DyFe4Zn8 (Fmmm)

The starting structure is that of HoZn12 (I4/mmm), with Ho replaced by Dy, and the Zn on one of its sites replaced by Fe.

VASP relaxed the atoms and the lattice in PBE, with PBE PAW potentials (Fe_pv, Zn, Dy_3), a 520 eV cutoff, Gaussian smearing of 0.1 eV and 6×6×2 k-points along the computed cell's own vectors. The spins are collinear and spin–orbit coupling is left out, so no moment has an orbital part. An atom's moment is the part within a sphere round it, so the atoms' moments needn't add up to the cell's. In a test, such moments on V to Ni lay typically 0.2 to 0.4 μB from measured ordered moments. In a test, a search of spin orders like the one below ended with antiparallel spins for three in four known antiferromagnets, and with parallel ones for seven in eight ferromagnets.

Computing times, on virtual CPUs of a shared server
Method | k-points | Work | Runs | Total CPU time
PBE (VASP) | 6×6×2 | 1 cell of 26 atoms, relaxed | 8 | 7.8 h
A total includes any relaxation, mostly from another method's geometry, and further runs for band edges, spin states, other properties or references, whose cells and meshes can differ.

The 4f electrons of Dy are frozen in the core, as in Dy³⁺, so no computed moment includes theirs. By Hund's rules the free ion has 10 μB, from spin and orbit together, and a crystal's field can lower that. The PBE formation energy is against the pure elements, each relaxed by the same method, and has no fitted corrections. In a test on known compounds, such values lay typically 0.05 eV per atom from measured enthalpies, and over 0.18 in one case of ten. It doesn't show whether the crystal is stable against other compounds.

The crystal is orthorhombic (Fmmm). Its 26-atom cell in extended XYZ format, in Å:
26
Lattice="0 0 -5.0418 4.4346 -4.4346 -2.5209 -8.6127 -8.6127 0" pbc="T T T"
Fe -4.283 -6.011 -5.042
Fe -4.202 -11.342 -5.042
Fe -6.908 -8.636 -2.521
Fe -1.577 -8.717 -2.521
Fe 0.024 -1.705 -2.521
Fe 0.105 -7.036 -2.521
Fe -2.601 -4.33 -5.042
Fe 2.73 -4.411 -5.042
Zn -6.46 -6.46 -1.26
Zn -6.46 -6.46 -3.781
Zn 2.217 -2.217 -3.781
Zn 2.217 -2.217 -1.26
Zn -4.213 -9.961 -2.521
Zn -4.272 -7.393 -2.521
Zn -2.958 -8.706 -5.042
Zn -5.526 -8.647 -5.042
Zn -2.153 -2.153 -3.781
Zn -2.153 -2.153 -1.26
Zn -2.089 -6.524 -1.26
Zn -2.089 -6.524 -3.781
Zn 0.094 -5.654 -5.042
Zn 0.035 -3.087 -5.042
Zn 1.348 -4.4 -2.521
Zn -1.22 -4.341 -2.521
Dy 0 0 0
Dy -4.306 -4.306 -2.521

Spin moments in μB, without the 4f electrons of Dy, in the same order of atoms:
PBE: 2.30 −2.30 −2.30 2.30 −2.30 2.30 2.30 −2.30 0.00 0.00 0.03 0.03 0.01 −0.01 −0.01 0.01 0.00 0.00 −0.03 −0.03 −0.01 0.01 0.01 −0.01 0.29 −0.29

Net spin moment of the 26-atom cell, without the 4f electrons of Dy: PBE gives 0.00 μB
Formation energy: PBE gives −0.046 eV/atom
Volume: PBE gives 14.81 Å³ per atom

In PBE the state given has antiparallel spins that cancel, and no gap or one of under 0.1 eV. Its spins started with sizes of 3 μB on Fe. The cell was doubled to hold this order. The crystal was first relaxed from a start with parallel spins, and two other patterns of signs were then tried at that geometry. The lower lay 24 meV per atom of Fe below the first state, so it was relaxed in its turn and is the one given. The first had parallel spins, with a net moment of 16.90 μB for this cell. An order that wasn't tried may lie lower. The relaxation kept the symmetry of the atoms and their starting spins. Any distortions of under 0.02 Å were then averaged out. The crystal started in the space group I4/mmm and ended in Fmmm. That change may belong to this one state at 0 K, and need not be seen in a sample.